Relaxed structures: Mg3MnO4

One point defect at a time was put into Mg3MnO4: O vacancy (next to 5 Mg and 1 Mn); Mg-on-Mn antisite. The perfect cell has 32 atoms. Its lattice was held, and the atoms relaxed.

A neutral O vacancy (next to 5 Mg and 1 Mn) in Mg3MnO4 (C2/m), 32-atom cell, spin-polarized, relaxed in PBEsol:
31
Lattice="-0.919 -2.9997 5.152 5.0148 4.499 -0.0073 -5.0149 7.4985 0.0066" pbc="T T T"
Mn 0.009 10.498 0
Mn 0.045 1.501 0.101
O -1.443 2.999 0.666
O 3.575 4.5 0.664
O -1.434 5.996 0.672
O -1.429 9.001 0.669
Mg 2.268 3.012 1.274
Mg -2.761 4.497 1.286
Mg 2.258 6.004 1.284
Mg -2.743 7.482 1.275
O 0.912 4.511 1.961
O -4.103 5.986 1.966
O 0.909 7.498 1.959
Mg -0.48 -0.024 2.586
Mg -0.479 3.017 2.577
Mg -0.459 6.001 2.573
Mg -0.467 9 2.579
O -1.841 1.501 3.189
O 3.183 2.996 3.188
O -1.835 4.501 3.184
O -1.833 7.499 3.184
Mg 1.86 1.509 3.883
Mg -3.181 2.997 3.863
Mg 1.838 4.491 3.858
Mg -3.182 6.001 3.862
O 0.514 0.006 4.452
O 0.51 2.997 4.465
O -4.505 4.498 4.469
O 0.512 5.998 4.47
Mn -0.918 1.492 5.148
Mn -0.917 4.502 5.15

A neutral Mg-on-Mn antisite in Mg3MnO4 (C2/m), 32-atom cell, spin-polarized, relaxed in PBEsol:
32
Lattice="-0.919 -2.9997 5.152 5.0148 4.499 -0.0073 -5.0149 7.4985 0.0066" pbc="T T T"
Mn 0 1.5 0
Mn -0.005 4.453 0.007
Mg 0 7.498 0
O -1.439 2.998 0.684
O 3.573 4.502 0.67
O -1.397 6.022 0.658
O -1.39 8.973 0.656
Mg 2.27 2.988 1.282
Mg -2.749 4.509 1.295
Mg 2.244 5.998 1.283
Mg -2.74 7.5 1.289
O 0.896 7.498 1.928
O 0.914 1.501 1.962
O 0.912 4.488 1.967
O -4.091 6.006 1.971
Mg -0.46 0 2.576
Mg -0.467 3 2.59
Mg -0.46 5.999 2.576
Mg -0.452 8.998 2.561
O -1.843 1.492 3.187
O 3.182 2.997 3.182
O -1.816 4.499 3.223
O -1.831 7.509 3.185
Mg 1.825 1.511 3.863
Mg -3.184 2.989 3.864
Mg 1.82 4.497 3.863
Mg -3.163 6 3.868
O 0.523 -0.003 4.474
O 0.471 3.025 4.495
O -4.494 4.5 4.474
O 0.478 5.975 4.494
Mn -0.914 7.544 5.144
